Relaxed structures: FeSi2

In FeSi2, one Si atom in 16 was replaced by Ti, V or Ir. All runs used one cell of 24 atoms, in which the atoms and the lattice relaxed.

Ti substituting for Si in FeSi2 (P4/mmm), 1 in 16, relaxed in r2SCAN:
{"group": "I4mm", "cell": {"a": 7.597, "c": 10.36}, "sites": [["Fe", "8d", 0, 0.2517, 0.2443], ["Fe", "8d", 0, 0.2533, 0.7564], ["Si", "2a", 0, 0, 0.1117], ["Si", "2a", 0, 0, 0.3731], ["Si", "2a", 0, 0, 0.8845], ["Si", "4b", 0, 0.5, 0.1157], ["Si", "4b", 0, 0.5, 0.3876], ["Si", "8c", 0.2456, 0.2456, 0.3869], ["Si", "8c", 0.2484, 0.2484, 0.6163], ["Ti", "2a", 0, 0, 0.6081]]}

Ti substituting for Si in FeSi2 (P4/mmm), 1 in 16, relaxed in PBEsol:
{"group": "I4mm", "cell": {"a": 7.582, "c": 10.356}, "sites": [["Fe", "8d", 0, 0.252, 0.244], ["Fe", "8d", 0, 0.2534, 0.7566], ["Si", "2a", 0, 0, 0.1113], ["Si", "2a", 0, 0, 0.3741], ["Si", "2a", 0, 0, 0.8846], ["Si", "4b", 0, 0.5, 0.115], ["Si", "4b", 0, 0.5, 0.3881], ["Si", "8c", 0.2454, 0.2454, 0.3872], ["Si", "8c", 0.2479, 0.2479, 0.6158], ["Ti", "2a", 0, 0, 0.6093]]}

Ti substituting for Si in FeSi2 (P4/mmm), 1 in 16, relaxed in r2SCAN+SOC:
{"group": "I4mm", "cell": {"a": 7.596, "c": 10.36}, "sites": [["Fe", "8d", 0, 0.2516, 0.2443], ["Fe", "8d", 0, 0.2533, 0.7564], ["Si", "2a", 0, 0, 0.1117], ["Si", "2a", 0, 0, 0.3731], ["Si", "2a", 0, 0, 0.8845], ["Si", "4b", 0, 0.5, 0.1157], ["Si", "4b", 0, 0.5, 0.3876], ["Si", "8c", 0.2456, 0.2456, 0.387], ["Si", "8c", 0.2484, 0.2484, 0.6163], ["Ti", "2a", 0, 0, 0.6081]]}

Ti substituting for Si in FeSi2 (P4/mmm), 1 in 16, relaxed in HSE06:
{"group": "I4mm", "cell": {"a": 7.539, "c": 10.343}, "sites": [["Fe", "8d", 0, 0.2514, 0.2452], ["Fe", "8d", 0, 0.2532, 0.7554], ["Si", "2a", 0, 0, 0.112], ["Si", "2a", 0, 0, 0.3743], ["Si", "2a", 0, 0, 0.8844], ["Si", "4b", 0, 0.5, 0.1162], ["Si", "4b", 0, 0.5, 0.3872], ["Si", "8c", 0.2464, 0.2464, 0.3867], ["Si", "8c", 0.2492, 0.2492, 0.6162], ["Ti", "2a", 0, 0, 0.6084]]}

V substituting for Si in FeSi2 (P4/mmm), 1 in 16, relaxed in r2SCAN:
{"group": "I4mm", "cell": {"a": 7.567, "c": 10.336}, "sites": [["Fe", "8d", 0, 0.2505, 0.7559], ["Fe", "8d", 0, 0.2519, 0.2446], ["Si", "2a", 0, 0, 0.113], ["Si", "2a", 0, 0, 0.3791], ["Si", "2a", 0, 0, 0.8857], ["Si", "4b", 0, 0.5, 0.1158], ["Si", "4b", 0, 0.5, 0.3871], ["Si", "8c", 0.2452, 0.2452, 0.6148], ["Si", "8c", 0.2458, 0.2458, 0.3865], ["V", "2a", 0, 0, 0.6092]]}

V substituting for Si in FeSi2 (P4/mmm), 1 in 16, relaxed in PBEsol:
{"group": "I4mm", "cell": {"a": 7.551, "c": 10.338}, "sites": [["Fe", "8d", 0, 0.2505, 0.756], ["Fe", "8d", 0, 0.2522, 0.2444], ["Si", "2a", 0, 0, 0.1127], ["Si", "2a", 0, 0, 0.3799], ["Si", "2a", 0, 0, 0.886], ["Si", "4b", 0, 0.5, 0.1151], ["Si", "4b", 0, 0.5, 0.3877], ["Si", "8c", 0.2448, 0.2448, 0.6143], ["Si", "8c", 0.2458, 0.2458, 0.3867], ["V", "2a", 0, 0, 0.6104]]}

V substituting for Si in FeSi2 (P4/mmm), 1 in 16, relaxed in r2SCAN+SOC:
{"group": "I4mm", "cell": {"a": 7.567, "c": 10.336}, "sites": [["Fe", "8d", 0, 0.2505, 0.7559], ["Fe", "8d", 0, 0.2519, 0.2446], ["Si", "2a", 0, 0, 0.113], ["Si", "2a", 0, 0, 0.3791], ["Si", "2a", 0, 0, 0.8858], ["Si", "4b", 0, 0.5, 0.1158], ["Si", "4b", 0, 0.5, 0.3871], ["Si", "8c", 0.2452, 0.2452, 0.6147], ["Si", "8c", 0.2458, 0.2458, 0.3866], ["V", "2a", 0, 0, 0.6091]]}

V substituting for Si in FeSi2 (P4/mmm), 1 in 16, relaxed in HSE06:
{"group": "I4mm", "cell": {"a": 7.521, "c": 10.295}, "sites": [["Fe", "8d", 0, 0.2512, 0.7538], ["Fe", "8d", 0, 0.2517, 0.2462], ["Si", "2a", 0, 0, 0.1141], ["Si", "2a", 0, 0, 0.3859], ["Si", "2a", 0, 0, 0.8852], ["Si", "4b", 0, 0.5, 0.116], ["Si", "4b", 0, 0.5, 0.3865], ["Si", "8c", 0.2468, 0.2468, 0.3858], ["Si", "8c", 0.2469, 0.2469, 0.6133], ["V", "2a", 0, 0, 0.6138]]}

Ir substituting for Si in FeSi2 (P4/mmm), 1 in 16, relaxed in r2SCAN:
{"group": "I4mm", "cell": {"a": 7.566, "c": 10.386}, "sites": [["Fe", "8d", 0, 0.2507, 0.2425], ["Fe", "8d", 0, 0.2543, 0.7627], ["Ir", "2a", 0, 0, 0.5986], ["Si", "2a", 0, 0, 0.113], ["Si", "2a", 0, 0, 0.3793], ["Si", "2a", 0, 0, 0.8869], ["Si", "4b", 0, 0.5, 0.1172], ["Si", "4b", 0, 0.5, 0.388], ["Si", "8c", 0.2375, 0.2375, 0.6125], ["Si", "8c", 0.2471, 0.2471, 0.3853]]}

Ir substituting for Si in FeSi2 (P4/mmm), 1 in 16, relaxed in PBEsol:
{"group": "I4mm", "cell": {"a": 7.543, "c": 10.403}, "sites": [["Fe", "8d", 0, 0.2509, 0.2419], ["Fe", "8d", 0, 0.2538, 0.7631], ["Ir", "2a", 0, 0, 0.5983], ["Si", "2a", 0, 0, 0.1123], ["Si", "2a", 0, 0, 0.3788], ["Si", "2a", 0, 0, 0.8873], ["Si", "4b", 0, 0.5, 0.1165], ["Si", "4b", 0, 0.5, 0.3885], ["Si", "8c", 0.2374, 0.2374, 0.6124], ["Si", "8c", 0.2468, 0.2468, 0.3859]]}

Ir substituting for Si in FeSi2 (P4/mmm), 1 in 16, relaxed in r2SCAN+SOC:
{"group": "I4mm", "cell": {"a": 7.565, "c": 10.387}, "sites": [["Fe", "8d", 0, 0.2507, 0.2425], ["Fe", "8d", 0, 0.2543, 0.7627], ["Ir", "2a", 0, 0, 0.5989], ["Si", "2a", 0, 0, 0.1131], ["Si", "2a", 0, 0, 0.3793], ["Si", "2a", 0, 0, 0.887], ["Si", "4b", 0, 0.5, 0.1171], ["Si", "4b", 0, 0.5, 0.388], ["Si", "8c", 0.2376, 0.2376, 0.6125], ["Si", "8c", 0.2471, 0.2471, 0.3853]]}

Ir substituting for Si in FeSi2 (P4/mmm), 1 in 16, relaxed in HSE06:
{"group": "I4mm", "cell": {"a": 7.523, "c": 10.339}, "sites": [["Fe", "8d", 0, 0.2505, 0.2433], ["Fe", "8d", 0, 0.2543, 0.7623], ["Ir", "2a", 0, 0, 0.598], ["Si", "2a", 0, 0, 0.1135], ["Si", "2a", 0, 0, 0.3792], ["Si", "2a", 0, 0, 0.8866], ["Si", "4b", 0, 0.5, 0.1182], ["Si", "4b", 0, 0.5, 0.3877], ["Si", "8c", 0.2378, 0.2378, 0.6124], ["Si", "8c", 0.2475, 0.2475, 0.3848]]}
